Relaxed structures: SrSe

One point defect at a time was put into strained SrSe: Se vacancy; H interstitial. The perfect cell has 32 atoms. Its lattice was held, and the atoms relaxed.

A neutral Se vacancy in SrSe (I4/mmm), under +3% of biaxial strain in the (001) plane, 32-atom cell, relaxed in PBEsol (GPAW):
{"group": "I4/mmm", "cell": {"a": 12.762, "c": 12.305}, "sites": [["Se", "2a", 0, 0, 0], ["Se", "4c", 0, 0.5, 0], ["Se", "8h", 0.2498, 0.2498, 0], ["Se", "16n", 0, 0.2499, 0.2503], ["Sr", "4d", 0, 0.5, 0.25], ["Sr", "4e", 0, 0, 0.2527], ["Sr", "8f", 0.25, 0.25, 0.25], ["Sr", "8i", 0, 0.2493, 0], ["Sr", "8j", 0, 0.2523, 0.5]]}

A neutral H interstitial in SrSe (I4/mmm), under +3% of biaxial strain in the (001) plane, 32-atom cell, spin-polarized, relaxed in PBEsol (GPAW):
{"group": "I-42m", "cell": {"a": 12.762, "c": 12.305}, "sites": [["H", "2b", 0, 0, 0.5], ["Se", "8i", 0.1243, 0.1243, 0.1264], ["Se", "8i", 0.1282, 0.1282, 0.6276], ["Se", "16j", 0.1244, 0.374, 0.3756], ["Sr", "8i", 0.1221, 0.1221, 0.3775], ["Sr", "8i", 0.1257, 0.1257, 0.8767], ["Sr", "16j", 0.1233, 0.3744, 0.1256]]}
